Relaxed structures: Sn3S5Se

In Sn3S5Se, one S atom in 20 (site 1 of 5) was replaced by P, Cl or Te. All runs used one cell of 36 atoms, in which the atoms and the lattice relaxed.

P substituting for S (site 1 of 5) in Sn3S5Se (P3m1), 1 in 20, spin-polarized, relaxed in PBE+D3(BJ) (VASP):
{"group": "P3m1", "cell": {"a": 7.44, "c": 17.164}, "sites": [["P", "1a", 0, 0, 0.089], ["S", "1a", 0, 0, 0.7562], ["S", "1c", "2/3", "1/3", 0.2377], ["S", "1c", "2/3", "1/3", 0.586], ["S", "1c", "2/3", "1/3", 0.9211], ["S", "3d", 0.0051, 0.5026, 0.0879], ["S", "3d", 0.1636, 0.3272, 0.2357], ["S", "3d", 0.1665, 0.333, 0.9176], ["S", "3d", 0.1669, 0.3339, 0.5864], ["S", "3d", 0.5002, 0.0004, 0.7564], ["Se", "1a", 0, 0, 0.4175], ["Se", "3d", 0.0033, 0.5016, 0.416], ["Sn", "1b", "1/3", "2/3", 0.0003], ["Sn", "1b", "1/3", "2/3", 0.3194], ["Sn", "1b", "1/3", "2/3", 0.672], ["Sn", "3d", 0.333, 0.1665, 0.3227], ["Sn", "3d", 0.333, 0.1665, 0.6716], ["Sn", "3d", 0.3341, 0.167, 0.0059]]}

Cl substituting for S (site 1 of 5) in Sn3S5Se (P3m1), 1 in 20, relaxed in PBE+D3(BJ) (VASP):
{"group": "P3m1", "cell": {"a": 7.414, "c": 17.652}, "sites": [["Cl", "1a", 0, 0, 0.087], ["S", "1a", 0, 0, 0.7523], ["S", "1c", "2/3", "1/3", 0.2459], ["S", "1c", "2/3", "1/3", 0.5863], ["S", "1c", "2/3", "1/3", 0.9085], ["S", "3d", 0.001, 0.5005, 0.7523], ["S", "3d", 0.1654, 0.3307, 0.9171], ["S", "3d", 0.1664, 0.3327, 0.586], ["S", "3d", 0.167, 0.334, 0.2459], ["S", "3d", 0.502, 0.004, 0.0827], ["Se", "1a", 0, 0, 0.4216], ["Se", "3d", 0.5002, 0.0004, 0.4219], ["Sn", "1b", "1/3", "2/3", 0.0018], ["Sn", "1b", "1/3", "2/3", 0.3299], ["Sn", "1b", "1/3", "2/3", 0.6686], ["Sn", "3d", 0.3331, 0.1666, 0.6693], ["Sn", "3d", 0.3335, 0.1667, 0.3295], ["Sn", "3d", 0.3467, 0.1733, 0.9948]]}

Te substituting for S (site 1 of 5) in Sn3S5Se (P3m1), 1 in 20, relaxed in PBE+D3(BJ) (VASP):
{"group": "P3m1", "cell": {"a": 7.43, "c": 17.775}, "sites": [["S", "1a", 0, 0, 0.752], ["S", "1c", "2/3", "1/3", 0.2479], ["S", "1c", "2/3", "1/3", 0.5879], ["S", "1c", "2/3", "1/3", 0.9109], ["S", "3d", 0.0004, 0.5002, 0.7519], ["S", "3d", 0.1666, 0.3331, 0.5874], ["S", "3d", 0.1668, 0.3336, 0.9113], ["S", "3d", 0.1687, 0.3375, 0.2493], ["S", "3d", 0.5003, 0.0006, 0.0758], ["Se", "1a", 0, 0, 0.4222], ["Se", "3d", 0.5015, 0.003, 0.4236], ["Sn", "1b", "1/3", "2/3", 0.3344], ["Sn", "1b", "1/3", "2/3", 0.6698], ["Sn", "1b", "1/3", "2/3", 0.9942], ["Sn", "3d", 0.3333, 0.1667, 0.6701], ["Sn", "3d", 0.3339, 0.167, 0.3311], ["Sn", "3d", 0.3363, 0.1681, 0.9936], ["Te", "1a", 0, 0, 0.0992]]}
